Relaxed structures from a DFT study of interstitial Zn in SiO2 (P3221)

They can include metastable forms and reference structures, such as a clean host or a free molecule. Learned potentials proposed many of the starting structures, and made any amorphous part.

A periodic cell (O48Si24Zn), relaxed in r2SCAN:
73
Lattice="-4.9196 -8.521 0 -9.8392 0 0 0 0 -10.8317" pbc="T T T"
Si -8.331 -6.064 -10.782
Si -11.014 -2.084 -10.812
Si -13.376 -6.265 -10.737
O -4.821 -1.83 -10.301
O -11.91 -6.005 -10.113
O -6.941 -5.675 -10.061
O -9.6 -1.971 -10.069
O -2.315 -2.448 -9.736
O -7.143 -2.734 -9.577
O -4.563 -6.642 -9.548
O -9.304 -6.516 -9.539
Si -3.772 -2.19 -9.111
Si -10.846 -6.516 -9.003
Si -6.028 -6.377 -8.928
Si -8.559 -2.353 -8.908
O -11.297 -7.974 -8.456
O -6.677 -7.773 -8.437
O -4.256 -3.528 -8.358
O -9.07 -3.635 -8.095
O -3.696 -0.98 -8.043
O -8.384 -1.087 -7.928
O -10.92 -5.48 -7.767
O -5.966 -5.386 -7.655
Si -12.334 -8.481 -7.312
Si -7.629 -8.448 -7.319
Si -5.057 -4.171 -7.116
Si -10.087 -4.312 -7.047
O -13.22 -7.232 -6.808
O -8.523 -7.346 -6.554
O -11.153 -3.226 -6.516
O -5.983 -3.067 -6.403
O -1.774 -0.66 -6.227
O -4.011 -4.765 -6.039
O -6.596 -0.549 -6.049
O -9.209 -4.916 -5.833
Si -13.37 -6.227 -5.556
Si -1.277 -1.991 -5.477
Si -8.605 -6.318 -5.309
Si -6.112 -1.893 -5.302
O -9.594 -1.812 -4.98
O -11.965 -6.04 -4.797
O -7.14 -6.056 -4.692
O -4.623 -6.874 -4.561
O -4.691 -1.602 -4.599
O -9.577 -6.933 -4.16
O -7.167 -2.357 -4.172
O -2.204 -2.319 -4.199
Si -5.968 -6.609 -3.731
Si -8.703 -2.206 -3.694
Si -11.06 -6.613 -3.59
Si -3.63 -2.093 -3.487
O -6.42 -8.007 -3.071
O -11.77 -7.962 -3.024
O -9.187 -3.595 -3.033
O -4.107 -3.479 -2.837
O -5.692 -5.547 -2.564
O -8.857 -1.017 -2.61
O -10.955 -5.461 -2.457
O -3.491 -0.971 -2.319
Si -7.272 -8.463 -1.785
Si -4.958 -4.356 -1.792
Si -10.033 -4.285 -1.843
Si -7.777 -0.097 -1.843
O -7.892 -7.155 -1.079
O -6.103 -3.476 -1.09
O -11 -3.212 -1.131
O -13.422 -7.463 -0.993
Zn -10.241 -7.905 -0.795
O -7.048 -1.129 -0.823
O -8.997 -4.818 -0.72
O -1.458 -0.659 -0.665
O -3.971 -4.905 -0.645
Si -6.277 -2.294 -0.025

A periodic cell (O48Si24Zn), relaxed in r2SCAN:
73
Lattice="-4.9196 -8.521 0 -9.8392 0 0 0 0 -10.8317" pbc="T T T"
Si -8.697 -6.332 -10.757
Si -6.11 -2.063 -10.707
O -12.095 -6.153 -10.282
O -9.605 -1.637 -10.233
O -7.223 -6.082 -10.15
O -4.679 -1.821 -10.025
O -4.738 -6.856 -9.88
O -2.169 -2.544 -9.778
O -7.192 -2.473 -9.595
O -9.658 -6.801 -9.544
Si -6.127 -6.606 -9.101
Si -8.691 -2.263 -9.052
Si -11.168 -6.603 -9.035
Si -3.563 -2.362 -8.999
O -9.285 -3.678 -8.555
O -11.717 -7.978 -8.395
O -6.594 -7.983 -8.401
O -3.99 -3.815 -8.436
O -11.153 -5.457 -7.89
O -5.943 -5.5 -7.939
O -3.431 -1.309 -7.779
O -8.635 -1.244 -7.792
Si -4.996 -4.37 -7.3
Si -10.122 -4.343 -7.344
Si -7.648 -0.117 -7.191
Si -2.545 -0.093 -7.197
O -5.884 -3.141 -6.761
O -10.999 -3.206 -6.618
O -13.477 -7.519 -6.475
O -8.434 -7.51 -6.531
O -9.073 -4.972 -6.29
O -4.162 -4.978 -6.06
O -6.635 -0.735 -6.091
O -1.547 -0.668 -6.053
Si -8.535 -6.271 -5.502
Si -6.025 -2.12 -5.526
Si -3.672 -6.347 -5.373
Si -10.972 -2.107 -5.446
O -7.084 -5.949 -4.876
O -9.47 -2.03 -4.82
O -4.633 -1.865 -4.776
O -12.057 -6.111 -4.735
O -7.034 -2.782 -4.462
O -9.538 -6.625 -4.3
O -2.179 -2.546 -4.296
O -4.713 -6.788 -4.199
Si -8.394 -2.509 -3.696
Si -10.974 -6.502 -3.605
Si -6.068 -6.059 -3.632
Si -3.519 -1.933 -3.614
O -5.582 -4.611 -3.144
Zn -0.448 -0.412 -3.072
O -3.368 -0.441 -3.039
O -11.351 -7.924 -2.945
O -8.928 -3.801 -2.911
O -8.161 -1.309 -2.616
O -10.981 -5.355 -2.467
O -3.868 -2.871 -2.35
O -6.728 -6.761 -2.339
Si -7.461 -8.179 -1.866
Si -7.37 -0.108 -1.852
Si -10.002 -4.269 -1.78
Si -4.908 -3.979 -1.833
O -13.371 -7.573 -1.282
O -10.847 -2.996 -1.267
O -8.711 -7.489 -1.037
O -6.054 -3.261 -0.957
O -4.143 -5.058 -0.924
O -6.528 -0.696 -0.623
O -1.874 -0.543 -0.635
O -9.215 -4.927 -0.541
Si -13.519 -6.398 -0.171
Si -1.215 -1.907 -0.084

A periodic cell (O48Si24Zn, charge -1, atomic moments summing to 0.6 μB), relaxed in r2SCAN:
73
Lattice="-4.9196 -8.521 0 -9.8392 0 0 0 0 -10.8317" pbc="T T T"
Si -8.82 -6.067 -10.827
Si -1.239 -1.863 -10.748
O -5.487 -6.502 -10.406
O -10.257 -6.516 -10.238
O -7.298 -2.679 -9.955
O -4.82 -1.769 -10.032
O -9.691 -1.615 -9.954
O -2.333 -2.521 -9.754
O -12.76 -6.171 -9.702
O -7.754 -5.891 -9.686
Si -11.339 -6.606 -9.053
Si -8.618 -2.456 -9.058
Si -6.403 -6.557 -8.997
Si -3.753 -2.384 -8.985
O -7.192 -7.983 -8.575
O -9.34 -3.826 -8.617
O -11.39 -8.092 -8.441
O -4.241 -3.811 -8.427
Zn -4.495 -7.759 -8.072
O -11.023 -5.586 -7.831
O -6.239 -5.354 -7.831
O -8.247 -1.7 -7.702
O -3.6 -1.453 -7.677
Si -10.055 -4.417 -7.298
Si -7.399 -0.311 -7.252
Si -4.958 -4.604 -7.209
Si -2.777 -0.15 -7.222
O -3.874 -5.654 -6.603
O -6.148 -1.206 -6.624
O -10.9 -3.257 -6.537
O -8.561 -7.616 -6.36
O -1.538 -0.662 -6.292
O -8.973 -5.005 -6.249
O -5.381 -3.65 -5.986
O -12.591 -7.976 -5.816
Si -10.87 -1.993 -5.524
Si -13.184 -6.55 -5.369
Si -8.497 -6.306 -5.423
Si -5.764 -2.173 -5.445
O -9.387 -1.721 -4.967
O -7.002 -6.089 -4.858
O -4.458 -1.546 -4.719
O -11.962 -5.771 -4.644
O -4.532 -6.761 -4.291
O -6.923 -2.381 -4.324
O -9.467 -6.533 -4.153
O -1.978 -2.281 -4.243
Si -8.397 -2.103 -3.753
Si -5.975 -6.438 -3.662
Si -3.437 -2.058 -3.591
Si -10.925 -6.294 -3.517
O -3.943 -3.475 -3.02
O -8.988 -3.428 -3.038
O -11.396 -7.677 -2.84
O -6.482 -7.729 -2.84
O -5.882 -5.195 -2.638
O -8.377 -0.935 -2.638
O -10.881 -5.146 -2.393
O -3.424 -0.967 -2.405
Si -4.95 -4.09 -1.928
Si -12.429 -8.374 -1.818
Si -9.909 -3.99 -1.84
Si -7.479 -8.312 -1.709
O -5.895 -2.939 -1.318
O -13.418 -7.268 -1.2
O -10.825 -2.842 -1.179
O -8.438 -7.16 -1.138
O -4.036 -4.726 -0.756
O -8.956 -4.622 -0.716
O -6.703 -0.569 -0.616
O -1.735 -0.452 -0.496
Si -3.996 -6.192 -0.069
Si -6.176 -1.984 -0.044

A periodic cell (O48Si24Zn, charge -2), relaxed in r2SCAN:
73
Lattice="-4.9196 -8.521 0 -9.8392 0 0 0 0 -10.8317" pbc="T T T"
Si -10.925 -2.34 -10.732
Si -5.829 -2.017 -10.664
O -6.899 -5.6 -10.355
O -11.928 -5.957 -10.311
O -9.481 -1.998 -10.148
O -9.531 -5.467 -9.985
Zn -9.874 -8.519 -9.94
O -4.594 -3.062 -9.89
O -4.579 -6.517 -9.689
O -6.986 -2.567 -9.553
O -1.966 -2.923 -9.507
Si -10.769 -6.511 -9.204
Si -6.028 -6.174 -9.119
Si -8.43 -2.317 -8.951
Si -3.442 -2.671 -8.894
O -6.761 -7.515 -8.559
O -11.916 -7.575 -8.392
O -3.468 -1.086 -8.395
O -8.869 -3.595 -8.069
O -5.9 -5.131 -7.898
O -8.552 -1.085 -7.909
O -10.756 -5.506 -7.841
Si -7.532 -8.51 -7.558
O -3.658 -3.578 -7.561
Si -12.648 -8.379 -7.275
Si -9.867 -4.41 -7.118
Si -5.028 -4.177 -6.942
O -1.55 -0.8 -6.67
O -8.492 -7.673 -6.567
O -13.717 -7.418 -6.504
O -5.993 -2.972 -6.483
O -10.842 -3.374 -6.325
O -6.727 -0.466 -6.115
O -8.92 -5.127 -5.992
O -4.555 -5.022 -5.648
Si -1.151 -1.945 -5.623
Si -8.588 -6.573 -5.384
Si -6.191 -1.798 -5.396
Si -3.836 -6.413 -5.26
O -9.579 -1.484 -4.995
O -12.163 -6.179 -4.751
O -4.778 -1.488 -4.686
O -7.185 -6.514 -4.593
O -2.244 -2.025 -4.436
O -9.719 -7.037 -4.334
O -7.225 -2.337 -4.276
O -4.679 -7.042 -4.036
Si -8.74 -2.113 -3.769
Si -11.13 -6.712 -3.627
Si -3.644 -1.957 -3.64
Si -6.088 -6.568 -3.41
O -9.457 -3.507 -3.388
O -3.977 -3.402 -3.033
O -11.668 -8.035 -2.896
O -5.937 -5.122 -2.741
O -10.93 -5.527 -2.552
O -8.793 -1.116 -2.519
O -3.544 -0.857 -2.458
O -6.474 -7.691 -2.335
Si -9.942 -4.342 -2.092
Si -4.95 -4.118 -1.927
Si -7.738 -0.148 -1.741
O -8.58 -4.968 -1.48
Si -2.601 -0.012 -1.459
O -5.827 -3.017 -1.197
O -13.502 -7.471 -1.082
O -10.788 -3.377 -1.124
O -3.98 -4.962 -0.975
O -8.396 -7.457 -0.611
O -6.986 -0.953 -0.639
O -1.815 -0.995 -0.459
Si -13.375 -6.218 -0.066
Si -8.373 -5.862 -0.138

A periodic cell (O48Si24Zn, charge +2), relaxed in r2SCAN:
73
Lattice="-4.9196 -8.521 0 -9.8392 0 0 0 0 -10.8317" pbc="T T T"
Si -3.8 -6.407 -10.762
Si -6.129 -1.988 -10.82
Si -1.087 -1.843 -10.802
O -12.124 -5.939 -10.265
O -7.076 -5.992 -10.15
O -4.652 -1.755 -10.212
O -9.568 -1.625 -10.024
O -2.255 -2.631 -9.92
O -9.629 -6.588 -9.781
O -7.117 -2.489 -9.652
O -4.692 -6.775 -9.517
Si -11.05 -6.44 -9.066
Si -3.663 -2.3 -9.066
Si -6.174 -6.488 -8.907
Si -8.52 -2.216 -8.914
O -11.584 -7.834 -8.492
O -4.154 -3.714 -8.478
O -6.727 -7.862 -8.307
O -9.1 -3.601 -8.346
O -11.044 -5.299 -7.941
O -3.486 -1.232 -7.893
O -6.082 -5.356 -7.776
O -8.39 -1.119 -7.747
Si -12.381 -8.439 -7.202
Si -10.07 -4.226 -7.212
Si -5.082 -4.214 -7.228
Si -2.71 -0.018 -7.152
O -5.942 -2.979 -6.657
O -13.285 -7.28 -6.552
O -10.996 -3.075 -6.572
O -8.656 -7.466 -6.514
O -9.175 -4.925 -6.076
O -6.422 -0.471 -6.09
O -4.142 -4.788 -6.05
O -1.771 -0.593 -5.979
Si -5.973 -1.891 -5.465
Si -8.639 -6.283 -5.398
Si -3.607 -6.163 -5.402
Si -1.164 -1.966 -5.394
O -9.501 -1.695 -4.869
O -7.141 -6.064 -4.841
O -4.521 -1.779 -4.766
O -12.033 -5.853 -4.677
O -4.637 -6.711 -4.283
O -7.003 -2.366 -4.312
O -9.583 -6.653 -4.124
O -2.067 -2.493 -4.147
Si -6.115 -6.519 -3.687
Si -8.483 -2.184 -3.729
Si -3.553 -2.242 -3.571
Si -11.054 -6.4 -3.529
O -8.987 -3.611 -3.128
O -6.592 -7.889 -2.985
O -11.631 -7.733 -2.851
O -4.045 -3.618 -2.826
O -6.077 -5.366 -2.529
O -8.482 -1.154 -2.482
O -3.526 -1.134 -2.39
O -10.955 -5.247 -2.322
Si -9.79 -4.176 -1.891
Si -5.177 -4.246 -1.853
Si -7.532 -8.461 -1.813
Si -7.605 -0.007 -1.781
O -8.459 -7.315 -1.171
O -13.573 -7.518 -1.06
O -6.067 -3.126 -1.145
O -10.769 -3.036 -1.141
O -4.204 -4.958 -0.669
O -8.877 -4.769 -0.727
Zn -12.219 -4.238 -0.587
O -6.645 -0.613 -0.64
O -1.653 -0.513 -0.622
Si -8.502 -6.184 -0.027

A periodic cell (O48Si24Zn), relaxed in r2SCAN:
73
Lattice="-4.9196 -8.521 0 -9.8392 0 0 0 0 -10.8317" pbc="T T T"
Si -8.551 -6.32 -10.828
Si -6.008 -1.974 -10.754
Si -10.791 -1.776 -10.777
O -12.209 -6.065 -10.299
O -7.142 -6.209 -10.075
O -4.543 -1.702 -10.133
O -9.404 -1.397 -10.048
O -9.699 -6.691 -9.764
O -4.686 -6.965 -9.557
O -7.023 -2.377 -9.563
O -1.937 -2.222 -9.543
Si -11.148 -6.434 -9.123
Si -3.482 -2.22 -9.02
Si -6.109 -6.583 -8.904
Si -8.48 -2.104 -8.926
O -3.944 -3.676 -8.473
O -11.62 -7.778 -8.375
O -9.124 -3.499 -8.427
O -6.622 -7.864 -8.092
O -11.065 -5.23 -8.049
O -5.946 -5.314 -7.925
O -3.558 -1.187 -7.78
O -8.401 -1.113 -7.654
Si -10.091 -4.17 -7.319
Si -4.966 -4.189 -7.319
Si -12.418 -8.41 -7.125
Si -2.723 -0.026 -7.052
O -5.848 -2.946 -6.795
O -10.998 -3.061 -6.577
O -8.706 -7.457 -6.52
O -13.344 -7.298 -6.424
O -9.174 -4.893 -6.204
O -4.129 -4.783 -6.07
O -6.454 -0.47 -6.039
O -1.847 -0.636 -5.84
Si -8.668 -6.23 -5.47
Si -5.984 -1.933 -5.547
Si -3.643 -6.126 -5.322
Si -1.231 -2.037 -5.328
O -7.144 -6.055 -4.979
O -4.577 -1.761 -4.788
O -9.597 -1.778 -4.727
O -12.067 -5.831 -4.609
O -7.075 -2.56 -4.541
O -9.588 -6.57 -4.19
O -4.706 -6.596 -4.202
O -2.187 -2.656 -4.17
Si -6.235 -6.447 -3.705
Si -8.439 -2.308 -3.738
Si -3.665 -2.337 -3.588
Si -11.016 -6.325 -3.487
O -8.88 -3.709 -3.075
O -6.707 -7.839 -3.039
O -4.365 -3.692 -3.02
O -11.513 -7.704 -2.836
O -6.381 -5.256 -2.622
O -8.204 -1.231 -2.573
O -3.553 -1.183 -2.456
O -10.867 -5.198 -2.325
Si -5.314 -4.329 -1.846
Si -9.729 -4.168 -1.789
Si -7.453 -0.054 -1.794
Si -2.638 0 -1.848
O -8.529 -7.441 -1.153
O -13.51 -7.689 -1.09
O -10.348 -2.862 -1.078
O -6.046 -3.154 -1.03
O -4.615 -5.345 -0.788
Zn -2.849 -3.635 -0.786
O -8.832 -4.89 -0.674
O -1.606 -0.523 -0.715
O -6.469 -0.615 -0.649
Si -3.833 -6.518 -0.012

A periodic cell (O108Si54Zn, charge +2), relaxed in r2SCAN:
163
Lattice="7.3794 -4.2605 -10.8317 0 8.521 -10.8317 7.3794 4.2605 10.8317" pbc="T T T"
O 8.743 5.43 -17.428
O 5.721 3.659 -16.919
Si 6.226 2.275 -16.258
O 7.696 2.522 -15.647
O 7.698 6.024 -15.076
Si 8.684 2.013 -14.474
Si 11.157 6.218 -14.445
Si 6.233 6.254 -14.439
O 8.13 0.621 -13.865
O 10.627 4.847 -13.799
O 5.703 4.865 -13.816
O 8.743 3.101 -13.282
O 11.237 7.329 -13.25
O 6.277 7.366 -13.266
Si 7.212 0.041 -12.683
Si 4.771 4.249 -12.649
Si 9.677 4.245 -12.634
O 6.286 1.152 -11.998
O 3.832 5.405 -12.016
O 8.747 5.402 -12.007
O 8.216 -0.556 -11.534
O 10.614 3.645 -11.461
O 5.696 3.65 -11.466
O 13.139 7.816 -11.469
O 3.271 7.904 -11.467
O 8.155 7.904 -11.471
Zn 7.431 -4.179 -10.77
Si 6.224 2.271 -10.824
Si 3.791 6.499 -10.839
Si 8.669 6.516 -10.84
O 7.691 2.49 -10.193
O 5.22 6.747 -10.167
O 10.138 6.751 -10.199
O 7.634 -2.492 -9.762
O 5.233 1.747 -9.661
O 10.15 1.753 -9.659
O 2.715 6.023 -9.72
O 7.687 6.014 -9.66
O 12.533 5.913 -9.647
Si 6.167 -2.182 -8.978
Si 3.771 1.984 -9.02
Si 8.689 1.989 -9.026
Si 1.312 6.218 -8.991
Si 6.234 6.246 -9.006
Si 11.072 6.229 -8.997
O 8.171 0.583 -8.408
O 5.704 4.857 -8.388
O 10.572 4.855 -8.354
O 3.193 9.144 -8.434
O 8.161 9.127 -8.377
O 13.109 9.146 -8.431
O 3.833 3.097 -7.85
O 1.329 7.425 -7.928
O 11.231 7.39 -7.89
O 6.322 -1.123 -7.814
O 8.731 3.073 -7.83
O 6.287 7.369 -7.846
Si 7.264 0.042 -7.185
Si 9.65 4.227 -7.182
Si 4.763 4.253 -7.222
Si 2.294 8.539 -7.231
Si 7.225 8.515 -7.208
Si 12.154 8.533 -7.233
O 11.21 1.142 -6.561
O 6.313 1.181 -6.576
O 3.804 5.406 -6.62
O 8.721 5.391 -6.577
O 13.654 5.417 -6.597
O 6.3 9.674 -6.57
O 11.241 9.697 -6.603
O 3.228 7.895 -6.093
O 3.245 -0.601 -6.045
O 8.19 -0.593 -6.032
O 0.757 3.649 -6.042
O 10.601 3.631 -6.019
O 5.697 3.673 -6.038
O 8.156 7.9 -6.039
Si 3.781 -1.981 -5.414
Si 8.698 -1.99 -5.403
Si 11.138 2.249 -5.388
Si 1.31 2.27 -5.414
Si 6.243 2.297 -5.406
Si 3.764 6.513 -5.443
Si 8.679 6.509 -5.413
O 5.243 -1.754 -4.78
O 10.167 -1.776 -4.771
O 2.772 2.527 -4.784
O 7.708 2.515 -4.777
O 5.229 6.735 -4.81
O 10.145 6.753 -4.787
O 12.605 2.469 -4.744
O 2.767 6.027 -4.27
O 7.691 5.981 -4.251
O 12.611 6.035 -4.258
O 10.158 1.735 -4.209
O 5.243 1.79 -4.237
O 5.25 10.271 -4.227
O 10.162 10.311 -4.232
Si 3.781 2.045 -3.625
Si 8.684 1.989 -3.601
Si 13.627 1.991 -3.599
Si 6.218 6.204 -3.646
Si 11.144 6.254 -3.618
Si 8.698 10.521 -3.601
O 8.149 0.605 -2.974
O 3.236 0.656 -2.986
O 5.675 4.833 -2.998
O 10.622 4.867 -2.981
O 13.149 0.601 -2.898
O 8.172 9.145 -2.95
O 6.303 7.314 -2.473
O 3.798 3.108 -2.41
O 8.742 3.104 -2.434
O 13.691 3.087 -2.408
O 11.207 7.367 -2.448
O 8.748 11.649 -2.402
Si 2.389 -0.024 -1.833
Si 7.215 -0.005 -1.804
Si 12.133 -0.02 -1.821
Si 4.76 4.257 -1.797
Si 9.678 4.259 -1.819
Si 7.247 8.436 -1.837
O 6.281 1.144 -1.164
O 3.828 5.407 -1.165
O 8.749 5.4 -1.163
O 6.246 9.547 -1.19
O 11.267 1.099 -1.086
O 1.385 1.081 -1.036
O 10.62 3.632 -0.659
O 5.696 3.644 -0.632
O 8.162 7.89 -0.63
Si 6.239 2.264 -0.001
Si 11.122 2.276 0.022
Si 1.393 2.41 0
Si 3.767 6.521 0.005
Si 8.691 6.502 0.015
Si 6.112 10.568 -0.001
O 7.697 2.496 0.642
O 5.231 6.755 0.639
O 10.15 6.753 0.647
O 12.593 2.549 0.657
O 2.8 2.582 0.69
O 7.594 11.001 0.653
O 5.238 1.755 1.172
O 10.15 1.761 1.194
O 7.686 6.013 1.181
Si 3.808 2.007 1.846
Si 8.678 1.994 1.825
Si 6.219 6.239 1.81
O 10.623 4.857 2.442
O 8.122 9.12 2.441
O 5.694 4.857 2.454
O 3.851 3.087 3.033
O 8.745 3.109 2.992
O 6.266 7.36 2.978
Si 4.779 4.261 3.645
Si 9.683 4.262 3.616
Si 7.189 8.501 3.629
O 8.752 5.414 4.255
O 5.713 3.66 4.818
Si 6.239 2.265 5.43
O 7.694 2.516 6.085
O 7.714 6.019 6.61

A periodic cell (O108Si54Zn), relaxed in r2SCAN:
163
Lattice="7.3794 -4.2605 -10.8317 0 8.521 -10.8317 7.3794 4.2605 10.8317" pbc="T T T"
O 5.832 4.998 -19.168
O 8.714 5.374 -17.403
O 5.725 3.65 -16.902
Si 6.236 2.264 -16.258
O 7.695 2.486 -15.613
O 7.692 6.033 -15.068
Si 11.127 6.242 -14.464
Si 8.682 1.969 -14.438
Si 6.226 6.264 -14.44
O 8.153 0.59 -13.808
O 5.702 4.87 -13.823
O 10.622 4.862 -13.804
O 8.747 3.1 -13.283
O 6.278 7.366 -13.258
O 11.171 7.374 -13.297
Si 4.752 4.264 -12.664
Si 7.22 -0.034 -12.635
Si 9.675 4.249 -12.642
O 6.276 1.146 -12.044
O 3.827 5.432 -12.044
O 8.752 5.417 -12.021
O 8.097 -0.656 -11.458
O 5.666 3.638 -11.489
O 10.597 3.641 -11.459
O 13.047 7.73 -11.486
O 8.177 7.932 -11.512
O 3.232 7.952 -11.534
Si 6.214 2.25 -10.869
Si 8.656 6.538 -10.863
Si 3.735 6.564 -10.896
Zn 7.485 -4.118 -10.774
Si 8.624 -2.091 -10.83
Si 11.124 2.249 -10.829
O 7.674 2.504 -10.229
O 5.166 6.798 -10.199
O 10.098 6.766 -10.172
O 2.688 6.041 -9.771
O 5.223 1.743 -9.694
O 10.115 1.731 -9.68
O 12.489 5.849 -9.671
O 7.63 6.041 -9.723
O 7.799 -1.923 -9.302
Si 6.184 6.283 -9.058
Si 3.781 1.985 -9.024
Si 8.651 1.99 -9.047
Si 1.287 6.201 -9.02
Si 11.081 6.27 -8.996
Si 6.26 -2.041 -8.89
O 8.092 0.659 -8.359
O 5.66 4.895 -8.433
O 3.238 9.103 -8.374
O 8.18 9.128 -8.363
O 10.573 4.935 -8.284
O 11.302 7.472 -7.954
O 8.735 3.122 -7.895
O 1.332 7.37 -7.912
O 6.276 7.387 -7.883
O 3.88 3.076 -7.834
O 6.052 -0.97 -7.695
Si 7.175 0.073 -7.172
Si 9.639 4.233 -7.177
Si 4.77 4.279 -7.236
Si 2.278 8.507 -7.229
Si 7.215 8.515 -7.219
Si 12.22 8.59 -7.239
O 11.174 1.119 -6.592
O 3.78 5.398 -6.625
O 8.676 5.358 -6.553
O 13.687 5.413 -6.602
O 6.285 9.659 -6.571
O 11.247 9.696 -6.586
O 6.336 1.284 -6.533
O 3.239 -0.592 -6.058
O 8.13 -0.619 -6.062
O 5.753 3.78 -6.053
O 3.194 7.871 -6.057
O 0.776 3.639 -6.015
O 10.584 3.603 -6.025
O 8.126 7.873 -6.046
Si 3.781 -1.966 -5.42
Si 8.665 -2.001 -5.432
Si 1.327 2.248 -5.403
Si 11.136 2.216 -5.408
Si 6.306 2.414 -5.398
Si 3.741 6.491 -5.431
Si 8.662 6.493 -5.412
O 10.141 -1.781 -4.808
O 5.236 -1.74 -4.772
O 12.611 2.42 -4.79
O 2.798 2.478 -4.784
O 7.785 2.627 -4.787
O 5.22 6.699 -4.817
O 10.139 6.727 -4.809
O 12.602 6.022 -4.274
O 10.15 10.305 -4.262
O 10.169 1.713 -4.21
O 5.337 1.927 -4.218
O 2.765 5.99 -4.246
O 7.695 5.975 -4.233
O 5.226 10.285 -4.235
Si 3.841 2.011 -3.635
Si 8.704 2.016 -3.604
Si 13.622 1.963 -3.612
Si 6.216 6.199 -3.644
Si 11.142 6.253 -3.631
Si 8.701 10.589 -3.613
O 3.487 0.513 -3.132
O 8.094 0.644 -3.018
O 5.704 4.837 -2.967
O 10.626 4.877 -2.968
O 13.12 0.579 -2.919
O 8.172 9.224 -2.925
O 13.646 3.105 -2.478
O 6.317 7.341 -2.51
O 11.188 7.39 -2.483
O 8.791 11.771 -2.504
O 3.844 3.098 -2.443
O 8.79 3.088 -2.402
Si 2.451 0.126 -1.948
Si 7.248 8.462 -1.853
Si 7.201 0.019 -1.822
Si 12.126 -0.037 -1.811
Si 4.762 4.24 -1.794
Si 9.724 4.246 -1.786
O 1.745 1.498 -1.532
O 6.271 1.151 -1.155
O 3.842 5.415 -1.18
O 6.202 9.502 -1.19
O 11.28 1.102 -1.073
O 8.783 5.374 -1.124
O 8.177 7.876 -0.672
O 5.692 3.646 -0.609
O 10.683 3.628 -0.645
Si 6.213 2.256 0.026
Si 8.694 6.509 0.018
Si 6.085 10.545 -0.007
Si 11.193 2.27 0.052
O 2.764 2.415 0.603
O 7.687 2.478 0.648
O 12.642 2.534 0.697
O 5.197 6.762 0.664
O 10.14 6.785 0.671
O 7.542 10.885 0.666
O 5.231 1.746 1.2
O 10.16 1.778 1.193
O 7.668 6.03 1.168
Si 3.735 1.97 1.787
Si 8.689 1.995 1.82
Si 6.207 6.245 1.817
O 5.684 4.859 2.449
O 10.612 4.86 2.419
O 8.187 9.078 2.462
O 3.804 3.087 2.963
O 8.739 3.117 2.982
O 6.285 7.356 2.992
Si 4.734 4.233 3.6
Si 9.685 4.266 3.602
Si 7.228 8.49 3.638
O 8.759 5.427 4.228
O 5.671 3.635 4.778
Si 6.218 2.263 5.417
O 7.678 2.515 6.051
O 7.696 5.975 6.571
